Relaxed structures: ZnSiN2

In ZnSiN2, every Si atom was replaced by Ge or Sn. Each began in the structure of ZnSiN2, and the atoms and the lattice relaxed within its symmetry.

ZnSnN2 (Pna21), relaxed in PBEsol (VASP):
{"group": "Pna2_1", "cell": {"a": 5.837, "b": 6.719, "c": 5.471}, "sites": [["N", "4a", 0.079, 0.1232, 0.1216], ["N", "4a", 0.0832, 0.6267, 0.1148], ["Sn", "4a", 0.0883, 0.6249, 0.4946], ["Zn", "4a", 0.083, 0.1251, 0.495]]}

ZnGeN2 (Pna21), held on the lattice of ZnSiN2, relaxed in PBEsol (VASP):
{"group": "Pna2_1", "cell": {"a": 5.24, "b": 6.241, "c": 5.029}, "sites": [["Ge", "4a", 0.0789, 0.6251, 0.494], ["N", "4a", 0.0675, 0.6125, 0.1331], ["N", "4a", 0.0925, 0.1378, 0.1054], ["Zn", "4a", 0.0819, 0.1248, 0.4936]]}
